Relaxed structures: PbO2

In PbO2, a fraction x of the Pb atoms was replaced by Mo. Every composition used one cell of 12 atoms with 4 of these sites, and the atoms and the lattice relaxed.

PbO2 (P42/mnm), relaxed in r2SCAN (VASP):
{"group": "P4_2/mnm", "cell": {"a": 4.994, "c": 3.412}, "sites": [["O", "4f", 0.1927, 0.8073, 0.5], ["Pb", "2a", 0, 0, 0]]}

MoPb3O8 (Immm), unstable to distortion according to a learned potential, relaxed in PBEsol (VASP):
{"group": "Immm", "cell": {"a": 6.795, "b": 7.013, "c": 7.111}, "sites": [["Mo", "2a", 0, 0, 0], ["O", "4g", 0, 0.2894, 0], ["O", "4h", 0, 0.1948, 0.5], ["O", "8m", 0.2077, 0, 0.1803], ["Pb", "2b", 0, 0.5, 0.5], ["Pb", "4f", 0.2483, 0, 0.5]]}

MoPbO4 (I41md), unstable to distortion according to a learned potential, relaxed in r2SCAN (VASP):
{"group": "I4_1md", "cell": {"a": 7.006, "c": 7.05}, "sites": [["Mo", "4a", 0, 0, 0.2331], ["O", "8b", 0, 0.1815, 0.063], ["O", "8b", 0, 0.2038, 0.4586], ["Pb", "4a", 0, 0, 0.7238]]}

MoPbO4 (I41md), unstable to distortion according to a learned potential, relaxed in PBEsol (VASP):
{"group": "I4_1md", "cell": {"a": 7.003, "c": 6.922}, "sites": [["Mo", "4a", 0, 0, 0.5125], ["O", "8b", 0, 0.2978, 0.5439], ["O", "8b", 0, 0.3198, 0.9413], ["Pb", "4a", 0, 0, 0.0171]]}

Mo3PbO8 (Immm), spin-polarized, unstable to distortion according to a learned potential, relaxed in PBEsol (VASP) (doubtful):
{"group": "Immm", "cell": {"a": 6.428, "b": 6.656, "c": 6.909}, "sites": [["Mo", "2c", 0, 0, 0.5], ["Mo", "4e", 0.248, 0.5, 0.5], ["O", "4i", 0, 0, 0.1947], ["O", "4j", 0, 0.5, 0.3313], ["O", "8n", 0.2064, 0.2124, 0.5], ["Pb", "2d", 0, 0.5, 0]]}
